Crystal record: In2Ag2Au2BiSb (Amm2)

This crystal was built from InAu2Sb (Amm2) by making a 2 + 2 superlattice of Sb and Bi (100) planes (on the ordered crystal's own axes), then replacing 50% of the Au by Ag in an ordered pattern.

Method
r2SCAN: meta-GGA DFT (VASP), gave the structure
PBEsol: plane-wave DFT (VASP), relaxed for itself
PET-OMAD-S: machine-learned potential, relaxed for itself

Computing times, on virtual CPUs of a shared Intel Xeon server
Method | k-points | One run
r2SCAN (VASP) | 8×8×2 | not given
r2SCAN (GPAW) | 8×8×2 | 14 min on 8 CPUs
PBEsol (VASP) | 8×8×2 | not given
rMS-RPBEl (VASP) | 8×8×2 | not given
HSE06 (VASP) | 8×8×2 | not given
PET-OMAD-S | n/a | under 1 s on 1 CPU
One run is the wall time to compute the 16-atom cell from scratch, at fixed geometry with those k-points, plus any analysis of its bands, orbitals and charges, which differs between methods. HSE06 (VASP) takes its exact exchange from every second k-point along each axis.

The density of states is a broadened average over interpolated bands, and can be 20% or more from the value at the Fermi level itself.

Structure
data_In2Ag2Au2BiSb
_symmetry_space_group_name_H-M 'Amm2'
_symmetry_Int_Tables_number 38
_cell_length_a 17.297
_cell_length_b 3.97
_cell_length_c 10.521
_cell_angle_alpha 90
_cell_angle_beta 90
_cell_angle_gamma 90
loop_
_atom_site_label
_atom_site_fract_x
_atom_site_fract_y
_atom_site_fract_z
In1 0.2479 0 0.7373
In2 0 0 0.7408
In3 0.5 0 0.7342
Bi1 0.3712 0 0.4518
Sb1 0.121 0 0.46
Au1 0.2418 0 0.0078
Au2 0 0 0.0096
Au3 0.5 0 0.0064
Ag1 0.3721 0 0.1775
Ag2 0.1224 0 0.1931

Properties
Property | r2SCAN | PBEsol | PET-OMAD-S
Formation energy (eV/atom) | −0.021 | −0.052 | −0.041
Volume per atom (Å³) | 22.58 | 21.80 | 21.62
Bulk modulus (GPa) | n/a | n/a | 77
Density of states within 0.4 eV of E_F (states/eV per atom) | 0.38 | 0.38 | n/a

It has no band gap in r2SCAN. It has none in HSE06 either.

Stability
At 0 K, PET-OMAD-S finds it unstable, with imaginary vibration in a supercell of 64 atoms (down to 25i cm⁻¹).